Relaxed structures: GeSiO4

The amount of Al in GeSiO4 was varied, by putting it in place of one Si atom in cells of 48 and 24 atoms. In each cell the atoms and the lattice relaxed.

Al substituting for Si in GeSiO4 (C2), 12.5% Al, spin-polarized, relaxed in r2SCAN:
48
Lattice="0.0582 5.0592 -8.4294 0.0355 -5.0634 -8.432 -8.9325 5.0412 0.0533" pbc="T T T"
O -6.715 3.894 -16.568
O -2.614 1.086 -13.255
Ge -1.405 2.341 -13.199
O -7.124 3.61 -13.227
Ge -5.912 4.862 -13.228
O -4.399 4.083 -12.826
O 0.063 1.572 -12.653
Ge -2.934 -0.159 -12.071
O -1.736 3.636 -12.081
O -1.746 -1.431 -11.995
O -6.192 1.114 -11.98
Ge -7.408 2.361 -12.042
O -6.175 6.115 -12.044
O -3.294 5.478 -10.588
O -3.001 0.602 -10.514
O -7.467 3.113 -10.481
O -7.497 8.015 -10.442
Si -2.909 0.279 -8.928
Si -7.445 2.662 -8.923
Al -2.926 5.189 -8.906
Si -7.338 7.652 -8.872
O -6.463 1.396 -8.761
O -1.843 -0.91 -8.683
O -1.657 4.062 -8.684
O -6.326 6.41 -8.696
O 0.005 -2.78 -8.482
O -4.36 -0.148 -8.37
O -2.556 -3.379 -8.256
O -2.387 1.585 -8.154
O -4.423 4.64 -8.217
O -8.757 7.239 -8.229
O -6.946 3.918 -8.048
Si -1.431 -2.28 -7.939
Si -5.881 0.152 -7.918
Si -1.294 2.746 -7.871
Si -5.903 5.126 -7.819
O -5.94 0.567 -6.352
O -1.359 -2.002 -6.346
O -1.308 3.095 -6.282
O -5.902 5.571 -6.258
O -2.667 1.128 -4.815
Ge -1.447 2.37 -4.724
O -7.154 3.625 -4.702
Ge -5.943 4.873 -4.668
O 0.007 1.593 -4.142
O -4.452 4.132 -4.147
Ge -3.034 -0.2 -3.744
Ge -7.452 2.3 -3.607

Al substituting for Si in GeSiO4 (C2), 12.5% Al, spin-polarized, relaxed in PBEsol:
48
Lattice="0.0568 5.0721 -8.4509 0.0312 -5.0885 -8.461 -8.96 5.0576 0.0539" pbc="T T T"
O -6.739 3.88 -16.605
O -2.628 1.084 -13.311
O -7.161 3.62 -13.27
Ge -5.933 4.873 -13.261
Ge -1.414 2.348 -13.229
O -4.416 4.081 -12.863
O 0.059 1.564 -12.682
Ge -2.951 -0.17 -12.123
Ge -7.438 2.364 -12.076
O -1.746 3.637 -12.089
O -6.189 6.135 -12.068
O -1.757 -1.449 -12.033
O -6.213 1.111 -12.001
O -3.021 0.592 -10.555
O -3.305 5.505 -10.619
O -7.498 3.124 -10.508
O -7.508 8.06 -10.476
Si -2.924 0.26 -8.965
Si -7.465 2.657 -8.947
Al -2.945 5.211 -8.935
Si -7.358 7.669 -8.904
O -6.487 1.377 -8.8
O -1.85 -0.928 -8.711
O -1.67 4.068 -8.713
O -6.35 6.414 -8.737
O 0.011 -2.797 -8.487
O -4.378 -0.167 -8.394
O -2.553 -3.407 -8.269
O -8.788 7.251 -8.267
O -2.4 1.579 -8.194
O -4.428 4.657 -8.209
O -6.951 3.911 -8.064
Si -1.436 -2.299 -7.949
Si -5.905 0.136 -7.94
Si -1.301 2.742 -7.9
Si -5.918 5.139 -7.836
O -1.365 -1.986 -6.354
O -5.968 0.57 -6.373
O -1.311 3.098 -6.307
O -5.953 5.616 -6.275
O -2.676 1.116 -4.853
Ge -1.455 2.367 -4.739
O -7.188 3.64 -4.734
Ge -5.972 4.897 -4.683
O 0.007 1.588 -4.151
O -4.471 4.14 -4.177
Ge -3.047 -0.2 -3.747
Ge -7.474 2.312 -3.623
